Crystal record: Au5Ga2SnPb (Cm)

Au5Ga2SnPb was modelled from Au5Ga2Sn2 (P-1) by replacing 50% of the Sn by Pb in an ordered pattern.

r2SCAN: meta-GGA DFT, gave the structure
HSE06: hybrid DFT, relaxed for itself
PBEsol: plane-wave DFT, relaxed for itself
PET-MAD-S 1.6: machine-learned potential, relaxed for itself

Computing times, on virtual CPUs of a shared AMD EPYC server
Method | k-points | One run
r2SCAN | 10×5×5 | 6.5 min on 1 CPU
PBEsol | 10×5×5 | 3.7 min on 1 CPU
r2SCAN+SOC | 10×5×5 | 6.4 min on 4 CPUs
HSE06 | 10×5×5 | 2.5 min on 8 CPUs
PET-MAD-S 1.6 | n/a | under 1 s on 1 CPU
One run is the wall time to compute the 9-atom cell from scratch, at fixed geometry with those k-points, plus any analysis of its bands, orbitals and charges, which differs between methods.

r2SCAN: This metal's shear constants change too much with the k-mesh or smearing to give. HSE06 tends to make a metal's bands too wide and its moments too large, so a GGA is often nearer to measurement. The density of states is a broadened average over interpolated bands, and can be 20% or more from the value at the Fermi level itself.

data_Au5Ga2SnPb
_symmetry_space_group_name_H-M 'Cm'
_symmetry_Int_Tables_number 8
_cell_length_a 13.462
_cell_length_b 3.931
_cell_length_c 9.656
_cell_angle_alpha 90
_cell_angle_beta 133.02
_cell_angle_gamma 90
loop_
_atom_site_label
_atom_site_fract_x
_atom_site_fract_y
_atom_site_fract_z
Ga1 0.9408 0 0.2079
Ga2 0.0503 0 0.7824
Pb1 0.2995 0 0.7093
Sn1 0.7074 0 0.3035
Au1 0.0104 0 0.0151
Au2 0.4205 0 0.5409
Au3 0.5781 0 0.4426
Au4 0.7164 0 0.8554
Au5 0.2765 0 0.1429

At 0 K, PBEsol finds no imaginary vibration at the zone centre, though PET-MAD-S 1.6 finds it unstable, with imaginary vibration in a supercell of 18 atoms (down to 33i cm⁻¹).

Property | r2SCAN | HSE06 | PBEsol | PET-MAD-S 1.6
Formation energy (eV/atom) | −0.136 | −0.121 | −0.152 | −0.124
Volume per atom (Å³) | 20.76 | 20.80 | 20.22 | 20.90
Bulk modulus (GPa) | 83 | n/a | 91 | 80
Density of states within 0.4 eV of E_F (states/eV per atom) | 0.33 | 0.29 | 0.34 | n/a

It has no band gap in r2SCAN. It has none in HSE06 either.